Relaxed structures: AgGaO2

In AgGaO2, one Ga atom in 13 was replaced by Al or Pb. All runs used one cell of 52 atoms, in which the atoms and the lattice relaxed.

AgGaO2 (R-3m), relaxed in r2SCAN+rVV10+SOC:
{"group": "R-3m", "cell": {"a": 2.971, "c": 18.584}, "sites": [["Ag", "3a", 0, 0, 0], ["Ga", "3b", 0, 0, 0.5], ["O", "6c", 0, 0, 0.1126]]}

Al substituting for Ga in AgGaO2 (R-3m), 1 in 13, relaxed in r2SCAN:
{"group": "R-3", "cell": {"a": 10.73, "c": 18.609}, "sites": [["Ag", "3a", 0, 0, 0], ["Ag", "18f", 0.0257, 0.5899, 0.6668], ["Ag", "18f", 0.0512, 0.1789, 0.3341], ["Al", "3b", 0, 0, 0.5], ["Ga", "18f", 0.0273, 0.59, 0.1665], ["Ga", "18f", 0.0516, 0.1796, 0.8329], ["O", "6c", 0, 0, 0.1132], ["O", "18f", 0.0255, 0.5896, 0.7797], ["O", "18f", 0.0259, 0.5906, 0.5539], ["O", "18f", 0.0494, 0.1732, 0.4471], ["O", "18f", 0.052, 0.1805, 0.2211]]}

Al substituting for Ga in AgGaO2 (R-3m), 1 in 13, relaxed in PBEsol:
{"group": "R-3", "cell": {"a": 10.734, "c": 18.503}, "sites": [["Ag", "3b", 0, 0, 0.5], ["Ag", "18f", 0.0257, 0.4357, 0.1667], ["Ag", "18f", 0.0512, 0.8723, 0.8341], ["Al", "3a", 0, 0, 0], ["Ga", "18f", 0.0273, 0.4373, 0.6665], ["Ga", "18f", 0.0516, 0.872, 0.3329], ["O", "6c", 0, 0, 0.3873], ["O", "18f", 0.0255, 0.4359, 0.2792], ["O", "18f", 0.0259, 0.4353, 0.0544], ["O", "18f", 0.0493, 0.8762, 0.9466], ["O", "18f", 0.052, 0.8714, 0.7215]]}

Pb substituting for Ga in AgGaO2 (R-3m), 1 in 13, relaxed in r2SCAN:
{"group": "R-3", "cell": {"a": 10.881, "c": 18.768}, "sites": [["Ag", "3a", 0, 0, 0], ["Ag", "18f", 0.0253, 0.5885, 0.6666], ["Ag", "18f", 0.052, 0.1831, 0.3306], ["Ga", "18f", 0.0176, 0.5884, 0.1673], ["Ga", "18f", 0.0498, 0.1787, 0.8348], ["O", "6c", 0, 0, 0.1115], ["O", "18f", 0.0249, 0.5862, 0.5538], ["O", "18f", 0.025, 0.5893, 0.7794], ["O", "18f", 0.0485, 0.1755, 0.2183], ["O", "18f", 0.0574, 0.199, 0.4433], ["Pb", "3b", 0, 0, 0.5]]}

Pb substituting for Ga in AgGaO2 (R-3m), 1 in 13, relaxed in PBEsol:
{"group": "R-3", "cell": {"a": 10.888, "c": 18.645}, "sites": [["Ag", "3b", 0, 0, 0.5], ["Ag", "18f", 0.0254, 0.437, 0.1666], ["Ag", "18f", 0.052, 0.8684, 0.8307], ["Ga", "18f", 0.0178, 0.4293, 0.6673], ["Ga", "18f", 0.0498, 0.871, 0.3347], ["O", "6c", 0, 0, 0.3889], ["O", "18f", 0.0249, 0.4358, 0.2789], ["O", "18f", 0.025, 0.4389, 0.0543], ["O", "18f", 0.0484, 0.873, 0.7189], ["O", "18f", 0.0575, 0.858, 0.9426], ["Pb", "3a", 0, 0, 0]]}

Pb substituting for Ga in AgGaO2 (R-3m), 1 in 13, relaxed in r2SCAN+rVV10+SOC:
{"group": "R-3", "cell": {"a": 10.828, "c": 18.728}, "sites": [["Ag", "3a", 0, 0, 0], ["Ag", "18f", 0.0253, 0.5885, 0.6666], ["Ag", "18f", 0.0519, 0.1828, 0.3306], ["Ga", "18f", 0.0177, 0.5884, 0.1673], ["Ga", "18f", 0.0498, 0.1788, 0.8348], ["O", "6c", 0, 0, 0.1113], ["O", "18f", 0.0248, 0.5892, 0.7792], ["O", "18f", 0.0249, 0.5861, 0.554], ["O", "18f", 0.0485, 0.1755, 0.2185], ["O", "18f", 0.0573, 0.1988, 0.4431], ["Pb", "3b", 0, 0, 0.5]]}
